Relaxed structures: Mo3Sb7

The amount of Cd in Mo3Sb7 was varied, by putting it in place of one Sb atom (7-fold site) in cells of 40 and 20 atoms. In each cell the atoms and the lattice relaxed.

Cd substituting for Sb (7-fold site) in Mo3Sb7 (Im-3m), 3.57% Cd, relaxed in PBEsol (VASP):
{"group": "R3m", "cell": {"a": 13.431, "c": 16.633}, "sites": [["Cd", "3a", 0, 0, 0.1828], ["Mo", "9b", 0.1026, 0.5513, 0.5503], ["Mo", "9b", 0.1039, 0.5519, 0.0539], ["Mo", "9b", 0.2177, 0.4354, 0.2813], ["Mo", "9b", 0.2213, 0.1106, 0.1119], ["Sb", "3a", 0, 0, 0.3536], ["Sb", "3a", 0, 0, 0.6622], ["Sb", "3a", 0, 0, 0.8368], ["Sb", "9b", 0.1074, 0.2149, 0.5544], ["Sb", "9b", 0.1078, 0.2155, 0.0497], ["Sb", "9b", 0.2151, 0.1075, 0.9443], ["Sb", "9b", 0.2211, 0.1106, 0.4473], ["Sb", "18c", 0.0025, 0.2525, 0.7498], ["Sb", "18c", 0.0866, 0.4191, 0.9145]]}

Cd substituting for Sb (7-fold site) in Mo3Sb7 (Im-3m), 7.14% Cd, relaxed in PBEsol (VASP):
{"group": "R3m", "cell": {"a": 13.401, "c": 8.343}, "sites": [["Cd", "3a", 0, 0, 0.3617], ["Mo", "9b", 0.1081, 0.5541, 0.8907], ["Mo", "9b", 0.2183, 0.4367, 0.4367], ["Sb", "3a", 0, 0, 0.7043], ["Sb", "9b", 0.1108, 0.2216, 0.8899], ["Sb", "9b", 0.2149, 0.1075, 0.1019], ["Sb", "18c", 0.0847, 0.4172, 0.1627]]}
